Relaxed structures: Si2GeSn

In Si2GeSn, every Si atom was replaced by Hf, Ta or Pb. Each began in the structure of Si2GeSn, and the atoms and the lattice relaxed within its symmetry.

Si2GeSn (R3m), relaxed in PBEsol (VASP):
{"group": "R3m", "cell": {"a": 4.081, "c": 20.034}, "sites": [["Ge", "3a", 0, 0, 0.7501], ["Si", "3a", 0, 0, 0.3798], ["Si", "3a", 0, 0, 0.8698], ["Sn", "3a", 0, 0, 0.2504]]}

Hf2GeSn (R3m), unstable to distortion according to a learned potential, relaxed in PBEsol (VASP):
{"group": "R3m", "cell": {"a": 4.213, "c": 23.027}, "sites": [["Ge", "3a", 0, 0, 0.7507], ["Hf", "3a", 0, 0, 0.3789], ["Hf", "3a", 0, 0, 0.863], ["Sn", "3a", 0, 0, 0.2574]]}

Pb2GeSn (R3m), relaxed in PBEsol (VASP):
{"group": "R3m", "cell": {"a": 4.601, "c": 22.78}, "sites": [["Ge", "3a", 0, 0, 0.7498], ["Pb", "3a", 0, 0, 0.3793], ["Pb", "3a", 0, 0, 0.8696], ["Sn", "3a", 0, 0, 0.2513]]}
